Relaxed structures from a DFT study of Ru on La's site in La2O3 (P-3m1)

They can include metastable forms and reference structures, such as a clean host or a free molecule. Learned potentials proposed many of the starting structures, and made any amorphous part.

A periodic cell (La47O72Ru, charge +5, atomic moments summing to 1.9 μB), relaxed in r2SCAN:
120
Lattice="-11.8058 -6.8161 0 0 -13.6322 0 -7.8705 0 12.2532" pbc="T T T"
O -3.942 -6.824 0.015
O -11.812 -20.13 0.075
O -7.858 -13.616 0.073
O -3.743 -13.548 0.106
O -8.101 -6.8 0.092
O -10.402 -17.633 0.239
O -11.77 -13.68 0.161
O -1.388 -10.788 0.254
Ru -11.799 -18.592 1.209
La -5.914 -14.788 1.506
La -9.756 -14.61 1.49
La -11.796 -11.367 1.513
La -7.794 -11.357 1.529
La -3.816 -11.443 1.52
La -9.818 -8.03 1.54
La -5.896 -7.984 1.494
La -2.031 -7.805 1.463
La -8.031 -4.666 1.522
La -4.008 -4.537 1.484
La -1.993 -1.185 1.524
O -7.93 -15.997 2.025
O -3.867 -9.148 2.023
O -11.803 -15.9 2.088
O -11.821 -9.087 2.137
O -5.998 -5.685 2.092
O -2.007 -5.633 2.143
O -5.817 -12.506 2.156
O -9.784 -12.446 2.194
O -7.851 -9.101 2.185
O -3.95 -2.276 2.153
O -1.463 -12.521 2.272
O -10.333 -5.731 2.279
O -11.743 -17.195 2.594
O -5.971 -14.814 3.934
O -13.757 -14.74 3.858
O -9.837 -14.748 3.893
O -3.851 -11.415 3.871
O -13.821 -7.983 3.925
O -5.832 -7.983 3.908
O -7.972 -4.639 3.863
O -3.988 -4.565 3.92
O -11.8 -11.358 3.966
O -7.811 -11.377 4.015
O -9.806 -8.005 3.95
La -7.926 -15.981 4.552
La -13.806 -12.469 4.603
La -9.817 -12.477 4.624
La -5.85 -12.535 4.595
La -11.825 -9.087 4.593
La -7.824 -9.091 4.622
La -3.869 -9.114 4.556
La -5.927 -5.702 4.571
La -3.966 -2.311 4.605
La -13.804 -19.394 4.713
La -9.821 -5.79 4.733
La -11.813 -15.754 4.758
O -10.043 -17.164 5.922
O -13.588 -17.118 5.924
O -11.833 -6.635 5.935
O -15.646 -20.415 6.016
O -7.939 -6.809 6.048
O -15.684 -13.661 6.139
O -11.833 -13.721 6.059
O -13.803 -10.223 6.103
O -5.991 -3.515 6.095
O -7.901 -13.727 6.167
O -9.849 -10.194 6.186
O -5.774 -10.202 6.154
La -9.811 -14.766 7.649
La -15.747 -11.397 7.628
La -7.864 -11.392 7.57
La -11.804 -11.276 7.626
La -7.827 -4.679 7.648
La -11.8 -4.556 7.649
La -6.012 -1.218 7.593
La -15.769 -18.174 7.653
La -13.715 -14.682 7.671
La -9.789 -8.046 7.702
La -5.81 -8.046 7.661
La -13.886 -7.948 7.652
O -5.867 -12.565 8.21
O -9.887 -12.508 8.224
O -15.614 -15.905 8.331
O -11.781 -15.911 8.295
O -13.729 -12.435 8.319
O -15.813 -9.107 8.265
O -7.817 -9.093 8.308
O -11.874 -8.991 8.294
O -9.846 -5.774 8.307
O -5.88 -5.797 8.328
O -13.804 -5.661 8.299
O -7.933 -2.421 8.262
O -7.865 -11.416 9.921
O -9.759 -14.768 10.093
O -13.675 -14.681 10.127
O -15.752 -11.385 10.086
O -11.747 -11.256 10.133
O -17.828 -8.006 10.055
O -13.9 -7.908 10.11
O -7.856 -4.674 10.095
O -11.793 -4.577 10.101
O -15.808 -18.137 10.157
O -9.828 -8.102 10.249
O -17.653 -14.921 10.26
La -17.733 -19.382 10.645
La -15.544 -15.865 10.742
La -11.74 -15.934 10.741
La -9.833 -12.511 10.657
La -15.849 -9.124 10.732
La -11.976 -9.002 10.72
La -9.859 -5.738 10.737
La -13.8 -5.616 10.745
La -7.898 -2.449 10.706
La -17.671 -12.573 10.753
La -13.734 -12.4 10.761
La -7.836 -9.223 10.775
O -13.724 -17.011 12.16
O -17.724 -10.204 12.246
O -13.786 -10.227 12.22
O -9.817 -3.396 12.208

A periodic cell (La23O36Ru, charge +3, atomic moments summing to 1.8 μB), relaxed in r2SCAN:
60
Lattice="7.8705 0 -6.1266 -3.9353 6.8161 -6.1266 3.9353 6.8161 6.1266" pbc="T T T"
O 5.199 8.182 -10.243
O 5.94 5.736 -8.427
O 1.931 5.827 -8.283
La 3.88 4.657 -7.685
La 1.933 8.088 -7.562
La 5.897 7.857 -7.512
O 3.977 9.103 -7.295
O 2.132 3.436 -6.168
O 7.78 6.56 -6.104
O -0.224 6.976 -6.097
O 6.145 10.507 -6.052
O 6.563 2.978 -6.036
O 4.185 6.543 -6.018
Ru 7.856 2.508 -4.767
La 2.078 5.606 -4.66
La -1.972 5.679 -4.738
La 3.971 9.101 -4.651
La 3.974 2.227 -4.627
La 5.98 5.756 -4.571
La -0.029 9.043 -4.647
La 7.936 9.223 -4.629
La 6.007 12.628 -4.639
O 0.029 4.571 -4.129
O 2.005 7.935 -4.051
O 3.969 11.369 -4.086
O 4.085 4.488 -3.989
O 5.956 8.012 -3.972
O 6.405 1.52 -3.878
O 7.881 11.45 -3.912
O 7.841 4.011 -3.795
O 0.024 2.265 -2.405
O 9.708 5.613 -2.367
O -0.071 8.914 -2.255
O 1.967 12.472 -2.291
O 3.912 2.255 -2.239
O 2.017 5.617 -2.223
O 7.986 9.179 -2.159
O 6.064 5.734 -2.139
O 3.959 9.103 -2.125
La 0.012 4.516 -1.68
La 1.9 1.087 -1.601
La 4.082 4.594 -1.592
La 2.001 7.907 -1.6
La 9.924 7.862 -1.645
La -0.047 11.326 -1.577
La 3.91 11.397 -1.614
La 6.013 8.051 -1.524
La 7.977 4.592 -1.257
O 3.878 6.709 -0.051
O 5.581 3.429 0.04
O 8.158 6.906 0.017
O 1.885 10.341 -0.01
O 1.429 3.258 0.177
La 1.957 5.677 1.397
La 3.944 9.085 1.367
La 5.826 5.634 1.461
O 1.972 7.915 2.007
O 5.948 7.936 2.009
O 3.852 4.49 2.1
O 3.875 6.672 5.863

A periodic cell (La23O36Ru, charge +5, net moment 2 μB), relaxed in HSE06:
60
Lattice="7.8705 0 -6.1266 -3.9353 6.8161 -6.1266 3.9353 6.8161 6.1266" pbc="T T T"
O 5.403 7.886 -9.903
O 1.83 5.737 -8.19
O 5.89 5.511 -8.124
La 3.761 4.601 -7.627
La 5.881 7.831 -7.5
La 1.878 7.958 -7.437
O 5.757 10.143 -6.36
O 3.947 6.997 -6.17
O 2.062 3.437 -6.064
O -0.144 6.927 -6.124
O 7.826 0.303 -5.996
O 7.762 6.8 -6.036
O 6.512 2.822 -5.862
Ru 7.861 1.846 -4.919
La 4.071 2.275 -4.559
La 5.895 5.936 -4.579
La 3.85 9.138 -4.556
La 7.905 9.142 -4.586
La -2.026 5.578 -4.51
La 1.972 5.605 -4.521
La -0.272 8.883 -4.528
La 5.859 12.608 -4.446
O 7.913 4.518 -3.953
O 4.085 4.584 -4.033
O 1.879 7.902 -3.958
O -0.008 4.577 -3.945
O 5.871 8.09 -3.91
O 3.907 11.4 -3.919
O 7.753 11.402 -3.913
O 6.359 1.206 -3.743
O 7.919 3.314 -3.493
O 0.061 2.241 -2.336
O 9.934 5.698 -2.292
O 3.968 2.322 -2.164
O 6.034 5.816 -2.202
O -0.097 8.916 -2.198
O 1.809 12.478 -2.211
O 7.942 9.157 -2.102
O 2.04 5.533 -2.02
O 3.86 9.096 -2.046
La 1.977 1.106 -1.601
La 4.187 4.603 -1.584
La 9.902 7.953 -1.606
La -0.06 11.175 -1.611
La 0.011 4.408 -1.476
La 1.935 7.88 -1.54
La 5.926 8.096 -1.48
La 3.785 11.385 -1.481
La 7.992 4.762 -1.248
O 6.202 3.38 -0.272
O 8.128 6.801 0.035
O 1.78 10.37 0.019
O 3.972 6.747 0.097
O 1.403 2.77 0.277
La 2.142 5.825 1.435
La 5.857 5.679 1.546
La 4.036 9.107 1.467
O 3.9 4.354 1.974
O 6.052 7.947 2.078
O 1.998 7.992 2.065

A periodic cell (La23O36Ru, charge +4, net moment 1 μB), relaxed in HSE06:
60
Lattice="7.8705 0 -6.1266 -3.9353 6.8161 -6.1266 3.9353 6.8161 6.1266" pbc="T T T"
O 5.21 8.33 -10.044
O 5.932 5.725 -8.443
O 1.839 5.832 -8.296
La 3.823 4.691 -7.735
La 1.905 8.089 -7.548
La 5.874 7.801 -7.449
O 3.96 9.063 -7.233
O 2.168 3.42 -6.132
O 4.183 6.452 -6.054
O 7.805 6.484 -6.117
O -0.299 7.035 -6.085
O 6.099 10.563 -6.064
O 7.815 0.673 -6.007
O 6.555 3.059 -6.01
Ru 7.854 2.287 -4.892
La 3.927 2.229 -4.66
La -1.928 5.672 -4.698
La 2.122 5.558 -4.641
La 6.014 5.677 -4.563
La -0.002 9.001 -4.619
La 3.951 9.092 -4.631
La 7.906 9.265 -4.621
La 5.857 12.591 -4.611
O 0.021 4.577 -4.139
O 4.11 4.476 -3.968
O 2.013 7.894 -4.035
O 5.95 7.997 -4.018
O 3.875 11.368 -4.028
O 7.842 11.535 -3.983
O 6.437 1.531 -3.896
O 7.867 3.89 -3.885
O -0.018 2.276 -2.435
O 3.921 2.247 -2.273
O 9.806 5.668 -2.296
O 2.031 5.563 -2.216
O -0.062 8.892 -2.192
O 7.958 9.21 -2.198
O 1.827 12.504 -2.204
O 6.09 5.726 -2.142
O 3.942 9.096 -2.084
La 0.006 4.509 -1.672
La 9.873 7.944 -1.661
La 1.915 1.164 -1.64
La 4.107 4.579 -1.591
La 2.008 7.83 -1.59
La 6.002 8.042 -1.57
La -0.063 11.18 -1.611
La 3.817 11.401 -1.594
La 8.01 4.527 -1.394
O 3.844 6.653 -0.015
O 8.179 6.95 0.025
O 1.865 10.38 0.002
O 1.374 3.088 0.113
O 5.526 3.384 0.058
La 1.925 5.67 1.445
La 3.924 9.077 1.373
La 5.741 5.624 1.493
O 1.919 7.925 1.998
O 5.923 7.923 2.001
O 3.807 4.429 2.133

A periodic cell (La23O36Ru, charge +3, net moment 2 μB), relaxed in HSE06:
60
Lattice="7.8705 0 -6.1266 -3.9353 6.8161 -6.1266 3.9353 6.8161 6.1266" pbc="T T T"
O 5.882 5.819 -8.457
O 3.854 9.061 -8.455
O 1.92 5.906 -8.419
La 3.929 4.614 -7.671
La 5.87 7.925 -7.526
La 1.943 7.985 -7.407
O 5.652 3.87 -6.23
O 5.827 10.234 -6.174
O -0.028 6.913 -6.055
O 3.992 6.922 -6.12
O 2.049 10.137 -6.113
O 2.128 3.496 -6.033
O 7.764 6.732 -6.028
O 6.683 1.63 -4.663
La 3.919 2.408 -4.666
La -2.033 5.602 -4.715
La 5.971 12.499 -4.675
La 5.89 5.703 -4.62
La 7.896 9.071 -4.567
La 1.94 5.611 -4.481
La 0.084 9.006 -4.531
La 3.967 9.091 -4.509
Ru 8.169 2.462 -4.281
O -0.036 4.535 -3.972
O -2.238 8.187 -3.951
O 7.833 11.322 -3.956
O 3.998 11.37 -3.977
O 7.945 4.225 -3.94
O 1.999 7.905 -3.875
O 5.913 7.972 -3.89
O 3.952 4.608 -3.84
O 9.785 5.657 -2.288
O 2.004 12.488 -2.275
O -0.01 2.242 -2.231
O 3.994 2.268 -2.187
O -0.023 8.96 -2.193
O 6.032 5.672 -2.116
O 3.966 9.124 -2.063
O 7.926 9.068 -2.144
O 1.952 5.563 -1.975
La 1.923 1.091 -1.564
La 0.01 11.328 -1.576
La 3.961 11.422 -1.577
La -0.174 4.52 -1.508
La 4.077 4.592 -1.514
La 1.995 7.918 -1.466
La 9.887 7.901 -1.501
La 5.965 7.977 -1.505
La 7.948 4.509 -1.396
O 0.061 13.233 -0.187
O 3.946 6.777 0.011
O 1.915 10.275 0.013
O 8.088 6.87 0.1
O 1.238 2.996 0.288
La 2.016 5.745 1.465
La 5.949 5.708 1.497
La 3.95 9.099 1.494
O 3.917 4.471 2.009
O 1.995 7.919 2.116
O 5.956 7.993 2.108

A periodic cell (La23O36Ru, charge +2, net moment 3 μB), relaxed in HSE06:
60
Lattice="7.8705 0 -6.1266 -3.9353 6.8161 -6.1266 3.9353 6.8161 6.1266" pbc="T T T"
O 5.912 5.687 -8.369
O 1.851 5.808 -8.336
La 3.806 4.654 -7.71
La 5.837 7.865 -7.565
La 1.925 8.055 -7.565
O 3.935 9.089 -7.209
O 2.012 3.489 -6.229
O 4.053 6.472 -6.083
O 7.833 6.529 -6.088
O -0.229 6.992 -6.088
O 6.143 10.495 -6.084
O 7.849 0.591 -6.014
O 6.424 3.132 -6.014
Ru 7.871 2.272 -4.9
La 3.936 9.087 -4.653
La 4.044 2.225 -4.616
La 2.054 5.595 -4.633
La 6 5.634 -4.621
La -1.98 5.794 -4.617
La -0.087 9.025 -4.622
La 7.901 9.205 -4.634
La 5.892 12.602 -4.621
O -0.033 4.59 -4.108
O 4.058 4.479 -3.988
O 1.979 7.917 -4.035
O 5.929 7.977 -4.034
O 3.899 11.369 -4.035
O 7.863 11.498 -3.987
O 6.376 1.451 -3.87
O 7.909 3.975 -3.869
O -2.477 8.203 -3.87
O 0 2.272 -2.422
O 3.937 2.261 -2.243
O 2.011 5.581 -2.193
O 6.071 5.717 -2.209
O 9.829 5.683 -2.242
O -0.051 8.923 -2.209
O 3.935 9.088 -2.153
O 7.935 9.175 -2.192
O 1.86 12.508 -2.193
La 1.926 1.17 -1.613
La -0.008 4.49 -1.612
La 4.095 4.601 -1.584
La 2 7.874 -1.567
La 5.954 8.017 -1.566
La 9.889 7.972 -1.613
La -0.029 11.192 -1.584
La 3.854 11.372 -1.566
La 7.98 4.532 -1.437
O 3.982 6.736 -0.104
O 1.878 10.226 -0.1
O 5.546 3.479 0.041
O 8.137 6.925 0.039
O 1.468 3.095 0.113
La 3.936 9.087 1.387
La 1.874 5.61 1.51
La 5.787 5.648 1.492
O 1.944 7.898 2.017
O 5.961 7.958 2.017
O 3.82 4.469 2.139

A periodic cell (La23O36Ru, charge +1, net moment 2 μB), relaxed in HSE06:
60
Lattice="7.8705 0 -6.1266 -3.9353 6.8161 -6.1266 3.9353 6.8161 6.1266" pbc="T T T"
O 5.911 5.687 -8.349
O 1.87 5.789 -8.341
La 3.823 4.632 -7.695
La 5.848 7.883 -7.592
La 1.935 8.036 -7.592
O 3.935 9.088 -7.225
O 1.984 3.494 -6.243
O 4.015 6.474 -6.09
O 7.839 6.569 -6.087
O -0.198 6.967 -6.085
O 6.161 10.459 -6.09
O 7.849 0.481 -6.037
O 6.334 3.183 -6.034
Ru 7.872 2.271 -4.92
La 3.936 9.087 -4.668
La 4.064 2.223 -4.604
La 2.034 5.612 -4.633
La 5.995 5.607 -4.626
La -1.99 5.812 -4.606
La -0.106 9.045 -4.628
La 7.897 9.179 -4.632
La 5.92 12.611 -4.627
O -0.037 4.582 -4.094
O 4.032 4.481 -3.977
O 1.975 7.93 -4.037
O 5.92 7.967 -4.035
O 3.913 11.365 -4.037
O 7.875 11.474 -3.975
O 6.304 1.404 -3.886
O 7.904 4.061 -3.884
O -2.403 8.166 -3.888
O 0 2.273 -2.399
O 3.937 2.261 -2.223
O 1.999 5.605 -2.192
O 6.046 5.71 -2.215
O 9.828 5.683 -2.222
O -0.045 8.948 -2.216
O 3.936 9.089 -2.17
O 7.921 9.153 -2.189
O 1.886 12.507 -2.191
La 1.917 1.173 -1.581
La -0.006 4.483 -1.582
La 4.067 4.596 -1.569
La 1.996 7.893 -1.568
La 5.94 8.004 -1.566
La 9.896 7.976 -1.582
La -0.019 11.219 -1.568
La 3.871 11.366 -1.568
La 7.958 4.532 -1.464
O 4.002 6.758 -0.118
O 1.886 10.198 -0.115
O 5.567 3.512 0.035
O 8.1 6.91 0.04
O 1.563 3.151 0.091
La 3.935 9.087 1.403
La 1.863 5.592 1.522
La 5.812 5.658 1.494
O 1.954 7.898 2.033
O 5.955 7.966 2.033
O 3.836 4.491 2.151

A periodic cell (La23O36Ru, net moment 3 μB), relaxed in HSE06:
60
Lattice="7.8705 0 -6.1266 -3.9353 6.8161 -6.1266 3.9353 6.8161 6.1266" pbc="T T T"
O 4.021 9.143 -8.562
O 5.908 5.747 -8.38
O 1.967 5.724 -8.271
La 1.986 7.998 -7.757
La 3.951 4.558 -7.657
La 5.93 7.965 -7.637
O 5.669 3.67 -6.272
O 4.048 6.936 -6.184
O 5.848 10.141 -6.237
O 2.105 10.166 -6.174
O 1.932 3.437 -6.086
O 0 6.788 -6.059
O 7.833 6.854 -6.111
La -2.01 5.649 -4.651
La 3.921 2.329 -4.568
La 1.896 5.653 -4.583
La 5.879 5.674 -4.636
La 0.103 9.061 -4.641
La 3.973 9.073 -4.614
La 7.89 9.066 -4.587
La 5.939 12.563 -4.598
Ru 8.67 2.749 -4.229
O -2.02 8 -4.104
O 7.885 4.509 -4.047
O 7.858 11.329 -3.955
O 3.99 11.356 -3.968
O 5.674 1.084 -3.935
O -0.033 4.529 -3.922
O 3.907 4.598 -3.904
O 2.01 7.907 -3.945
O 5.924 7.941 -3.929
O 0.033 9.029 -2.255
O 5.928 5.659 -2.182
O 9.826 5.697 -2.238
O 3.948 9.084 -2.156
O 7.883 9.059 -2.155
O 2.01 12.483 -2.197
O -0.003 2.269 -2.12
O 1.931 5.628 -2.068
O 3.862 2.332 -2.022
La -0.006 11.343 -1.564
La -0.109 4.529 -1.452
La 3.978 4.61 -1.517
La 7.909 4.569 -1.489
La 1.984 7.947 -1.514
La 5.927 7.95 -1.52
La 3.972 11.355 -1.53
La 1.901 1.076 -1.446
La 9.86 7.948 -1.443
O -0.006 13.31 -0.186
O 7.86 6.75 -0.069
O 3.934 6.822 -0.001
O 1.951 10.209 0.009
O 1.778 3.33 0.295
La 2.04 5.741 1.517
La 5.981 5.706 1.53
La 3.952 9.103 1.541
O 4.003 4.544 2.072
O 1.995 7.968 2.199
O 5.909 7.959 2.202

A periodic cell (La23O36Ru, charge -1, net moment 2 μB), relaxed in HSE06:
60
Lattice="7.8705 0 -6.1266 -3.9353 6.8161 -6.1266 3.9353 6.8161 6.1266" pbc="T T T"
O 3.954 9.105 -8.514
O 5.911 5.755 -8.367
O 1.978 5.699 -8.287
La 1.988 7.985 -7.77
La 3.96 4.549 -7.661
La 5.903 8.003 -7.685
O 5.651 3.651 -6.271
O 4.018 6.906 -6.163
O 5.851 10.138 -6.224
O 2.074 10.182 -6.157
O 1.917 3.427 -6.096
O 0.008 6.756 -6.063
O 7.856 6.854 -6.106
La 3.912 2.321 -4.574
La -1.993 5.661 -4.641
La 1.893 5.67 -4.588
La 5.866 5.664 -4.641
La 7.889 9.043 -4.594
La 0.084 9.116 -4.637
La 3.964 9.068 -4.627
La 5.941 12.539 -4.615
Ru 8.744 2.795 -4.215
O 7.878 4.534 -4.061
O -1.982 7.999 -4.125
O 5.641 1.041 -3.955
O 3.988 11.349 -3.969
O 7.871 11.318 -3.962
O -0.029 4.523 -3.905
O 3.889 4.588 -3.905
O 2 7.923 -3.949
O 5.916 7.931 -3.935
O 5.912 5.642 -2.191
O 9.819 5.707 -2.203
O 0.045 9.044 -2.232
O 7.871 9.049 -2.164
O 3.945 9.082 -2.172
O 2.027 12.504 -2.174
O -0.016 2.269 -2.1
O 3.877 2.314 -2.054
O 1.922 5.654 -2.099
La 0.002 11.36 -1.554
La 7.897 4.523 -1.534
La 3.935 4.584 -1.499
La 1.982 7.946 -1.512
La 5.914 7.928 -1.521
La 3.971 11.355 -1.524
La 1.902 1.113 -1.402
La -0.081 4.527 -1.419
La 9.843 7.951 -1.436
O -0.004 13.309 -0.168
O 7.819 6.776 -0.064
O 3.95 6.819 -0.01
O 1.974 10.198 0.013
O 1.932 3.421 0.15
La 2.046 5.696 1.53
La 5.995 5.725 1.537
La 3.939 9.102 1.552
O 4.041 4.579 2.123
O 1.992 7.962 2.206
O 5.892 7.975 2.22

A periodic cell (La23O36Ru, charge -2, net moment 1 μB), relaxed in HSE06:
60
Lattice="7.8705 0 -6.1266 -3.9353 6.8161 -6.1266 3.9353 6.8161 6.1266" pbc="T T T"
O 3.937 9.071 -8.489
O 1.968 5.663 -8.322
O 5.901 5.7 -8.326
La 1.99 7.956 -7.773
La 3.936 4.519 -7.666
La 5.892 7.991 -7.717
O 5.603 3.563 -6.271
O 3.928 6.861 -6.167
O 5.851 10.122 -6.215
O 2.07 10.183 -6.193
O -0.004 6.677 -6.108
O 7.86 6.831 -6.128
La 3.925 9.057 -4.656
La 3.907 2.283 -4.589
La -1.994 5.646 -4.629
La 5.853 5.636 -4.636
La 1.891 5.671 -4.602
La 7.869 9.015 -4.62
La -0.004 9.129 -4.628
La 5.939 12.51 -4.635
Ru 8.833 2.821 -4.19
O -1.922 7.907 -4.059
O 5.638 1.004 -3.967
O 7.833 4.582 -4.029
O 1.966 7.916 -3.96
O 5.886 7.907 -3.973
O 3.973 11.34 -4.002
O 7.865 11.293 -3.974
O -0.026 4.502 -3.892
O 3.873 4.558 -3.914
O 5.881 5.637 -2.194
O 9.806 5.714 -2.162
O 0.049 9.048 -2.195
O 7.842 9.034 -2.205
O 3.928 9.071 -2.213
O 2.02 12.492 -2.191
O -0.026 2.258 -2.084
O 3.88 2.274 -2.078
O 1.916 5.649 -2.122
La 7.874 4.478 -1.582
La -0.017 11.356 -1.564
La 3.91 4.543 -1.494
La 1.975 7.93 -1.521
La 5.888 7.913 -1.538
La 3.956 11.344 -1.54
La 1.899 1.089 -1.412
La -0.062 4.52 -1.424
La 9.81 7.962 -1.439
O 0.03 13.293 -0.157
O 3.968 6.839 -0.038
O 7.776 6.842 -0.049
O 2.004 10.164 0.012
O 5.828 10.223 0.002
O 2.043 3.464 0.089
La 1.995 5.631 1.532
La 5.984 5.721 1.516
La 3.915 9.079 1.553
O 4.045 4.595 2.133
O 1.974 7.947 2.209
O 5.868 7.963 2.228

A periodic cell (La23O36Ru, charge -3), relaxed in HSE06:
60
Lattice="7.8705 0 -6.1266 -3.9353 6.8161 -6.1266 3.9353 6.8161 6.1266" pbc="T T T"
O 3.908 9.021 -8.468
O 1.971 5.636 -8.35
O 5.9 5.683 -8.298
La 5.909 8.03 -7.818
La 3.928 4.512 -7.676
La 1.965 7.916 -7.743
O 5.559 3.514 -6.278
O 5.871 10.132 -6.226
O 2.056 10.186 -6.193
O 0.05 6.611 -6.144
O 3.85 6.813 -6.136
La 5.817 5.653 -4.654
La 7.866 9.001 -4.652
La 3.907 9.067 -4.68
La 5.945 12.508 -4.653
La 3.901 2.268 -4.57
La -1.972 5.609 -4.62
La 1.896 5.676 -4.593
La -0.03 9.169 -4.607
Ru 8.902 2.847 -4.098
O 7.771 4.623 -4.117
O -1.865 7.829 -4.123
O 1.967 7.912 -3.954
O 5.872 7.918 -4.005
O 3.969 11.347 -4.019
O 7.868 11.289 -3.992
O 5.625 0.987 -3.944
O -0.009 4.492 -3.855
O 3.866 4.542 -3.897
O 5.873 5.646 -2.209
O 7.825 9.041 -2.24
O 0.101 9.072 -2.181
O 3.934 9.077 -2.24
O 2.019 12.494 -2.173
O 1.93 5.645 -2.096
O 9.78 5.757 -2.142
O -0.023 2.269 -2.041
O 3.871 2.258 -2.043
La 7.885 4.43 -1.701
La 5.884 7.915 -1.552
La -0.052 11.372 -1.584
La 3.929 4.53 -1.479
La 1.993 7.93 -1.512
La 3.953 11.339 -1.541
La 1.882 1.08 -1.356
La -0.048 4.532 -1.38
La 9.787 7.989 -1.436
O 0.014 13.294 -0.158
O 4.01 6.867 -0.052
O 0.025 6.873 -0.023
O 7.749 6.937 -0.02
O 2.052 10.152 0.028
O 5.825 10.206 0.001
O 2.073 3.489 0.112
La 1.97 5.605 1.546
La 5.996 5.745 1.508
La 3.92 9.077 1.573
O 4.066 4.644 2.135
O 1.98 7.964 2.216
O 5.858 7.967 2.27

A periodic cell (La23O36Ru, charge +1, net moment 4 μB), relaxed in HSE06:
60
Lattice="7.8705 0 -6.1266 -3.9353 6.8161 -6.1266 3.9353 6.8161 6.1266" pbc="T T T"
O 5.94 5.698 -8.376
O 1.877 5.709 -8.257
La 3.853 4.623 -7.696
La 5.835 7.897 -7.59
La 1.879 8 -7.573
O 3.893 9.071 -7.285
O 4.116 6.475 -6.092
O 7.871 6.557 -6.097
O -0.21 7.001 -6.081
O 6.12 10.384 -6.075
O 7.784 0.552 -5.99
O 6.36 3.087 -5.976
Ru 7.739 2.198 -4.824
La 2.049 5.631 -4.678
La -0.081 9.127 -4.68
La 3.961 9.091 -4.685
La 3.991 2.209 -4.61
La 5.98 5.611 -4.616
La -1.968 5.799 -4.612
La 7.907 9.17 -4.627
La 5.864 12.575 -4.58
O -0.024 4.589 -4.118
O 1.992 7.971 -4.114
O 4.017 4.473 -4.014
O 5.938 7.962 -4.027
O 3.904 11.353 -3.99
O 7.872 11.483 -3.984
O 7.926 3.947 -3.934
O -2.473 8.226 -3.94
O 6.067 1.224 -3.8
O 0.006 2.31 -2.348
O 1.984 5.705 -2.321
O 3.93 2.246 -2.247
O 6.054 5.706 -2.239
O 9.816 5.666 -2.208
O -0.06 8.96 -2.234
O 3.942 9.068 -2.176
O 7.926 9.152 -2.18
O 1.885 12.521 -2.124
La 1.949 1.217 -1.565
La 0.083 4.532 -1.598
La 3.969 4.561 -1.551
La 1.983 7.922 -1.615
La 5.95 7.983 -1.569
La 9.889 7.957 -1.593
La -0.035 11.218 -1.55
La 7.927 4.536 -1.462
La 3.847 11.333 -1.539
O 2.148 3.563 -0.217
O 1.889 10.194 -0.098
O 5.937 10.23 -0.082
O 3.911 6.731 -0.039
O 8.022 6.848 0.03
O 5.576 3.554 0.06
La 3.934 9.078 1.424
La 1.934 5.607 1.47
La 5.813 5.655 1.515
O 1.96 7.915 2.076
O 5.92 7.949 2.085
O 3.88 4.519 2.227

A periodic cell (La23O36Ru, charge +5), relaxed in HSE06:
60
Lattice="7.8705 0 -6.1266 -3.9353 6.8161 -6.1266 3.9353 6.8161 6.1266" pbc="T T T"
O 5.256 8.305 -10.029
O 5.921 5.722 -8.426
O 1.827 5.825 -8.286
La 3.82 4.696 -7.738
La 5.846 7.825 -7.473
La 1.885 8.064 -7.472
O 3.934 9.086 -7.33
O 2.165 3.403 -6.116
O 7.831 6.435 -6.096
O -0.309 7.042 -6.096
O 6.064 10.564 -6.05
O 7.855 0.736 -5.997
O 6.551 3.053 -6.001
O 4.149 6.507 -6.049
Ru 7.873 2.272 -4.891
La 3.909 2.242 -4.69
La -1.929 5.674 -4.691
La 2.117 5.555 -4.634
La 5.992 5.719 -4.59
La -0.012 8.992 -4.59
La 3.936 9.087 -4.635
La 7.904 9.28 -4.634
La 5.824 12.552 -4.59
O 0.015 4.582 -4.127
O 4.115 4.484 -3.987
O 2 7.886 -4.026
O 5.944 8.013 -4.025
O 3.861 11.363 -4.025
O 7.833 11.546 -3.987
O 6.536 1.526 -3.903
O 7.894 3.805 -3.903
O -0.001 2.271 -2.424
O 3.962 2.234 -2.301
O 9.793 5.674 -2.3
O 2.043 5.542 -2.208
O 6.1 5.728 -2.16
O -0.057 8.894 -2.16
O 7.954 9.221 -2.208
O 1.813 12.501 -2.208
O 3.935 9.088 -2.102
La 1.952 1.154 -1.682
La -0.006 4.521 -1.682
La 9.862 7.957 -1.681
La 4.126 4.567 -1.612
La 2.007 7.818 -1.585
La 5.999 8.052 -1.585
La -0.073 11.184 -1.61
La 3.799 11.391 -1.585
La 8.009 4.557 -1.346
O 3.832 6.65 0.008
O 8.22 6.969 0.03
O 1.874 10.398 0.01
O 1.338 3.026 0.125
O 5.529 3.378 0.074
La 1.955 5.715 1.437
La 3.934 9.087 1.369
La 5.721 5.613 1.492
O 1.927 7.945 2
O 5.927 7.92 1.998
O 3.797 4.419 2.141

A periodic cell (La23O36Ru, charge +5, net moment 2 μB), relaxed in DD-RSH-CAM:
60
Lattice="7.8705 0 -6.1266 -3.9353 6.8161 -6.1266 3.9353 6.8161 6.1266" pbc="T T T"
O 5.398 7.881 -9.911
O 1.826 5.744 -8.196
O 5.893 5.502 -8.134
La 3.757 4.606 -7.637
La 5.882 7.82 -7.506
La 1.867 7.966 -7.434
O 5.75 10.135 -6.365
O 3.957 7.004 -6.168
O 2.068 3.437 -6.073
O -0.133 6.941 -6.133
O 7.821 0.316 -5.982
O 7.749 6.796 -6.03
O 6.53 2.801 -5.863
Ru 7.866 1.833 -4.916
La 4.073 2.268 -4.564
La 5.894 5.944 -4.572
La 3.847 9.138 -4.553
La 7.901 9.146 -4.583
La -2.026 5.57 -4.509
La 1.977 5.6 -4.519
La -0.275 8.879 -4.524
La 5.856 12.609 -4.443
O 4.085 4.575 -4.031
O 1.882 7.895 -3.958
O 7.905 4.52 -3.905
O -0.006 4.572 -3.948
O 5.868 8.097 -3.904
O 3.899 11.403 -3.924
O 7.751 11.407 -3.914
O 6.384 1.204 -3.747
O 7.952 3.325 -3.469
O 0.064 2.24 -2.341
O 9.943 5.714 -2.287
O 3.972 2.315 -2.178
O 6.025 5.825 -2.194
O -0.098 8.909 -2.202
O 1.803 12.482 -2.217
O 7.938 9.164 -2.107
O 2.039 5.534 -2.024
O 3.856 9.104 -2.046
La 1.979 1.107 -1.602
La 4.19 4.599 -1.591
La 1.935 7.878 -1.552
La 9.899 7.964 -1.604
La -0.068 11.168 -1.617
La 0.014 4.403 -1.479
La 5.924 8.104 -1.487
La 3.777 11.393 -1.489
La 7.998 4.771 -1.25
O 6.212 3.379 -0.279
O 8.142 6.804 0.034
O 1.768 10.383 0.021
O 3.963 6.739 0.106
O 1.4 2.742 0.275
La 2.135 5.832 1.444
La 5.846 5.678 1.546
La 4.037 9.098 1.469
O 3.893 4.35 1.98
O 6.053 7.944 2.079
O 1.993 7.997 2.067
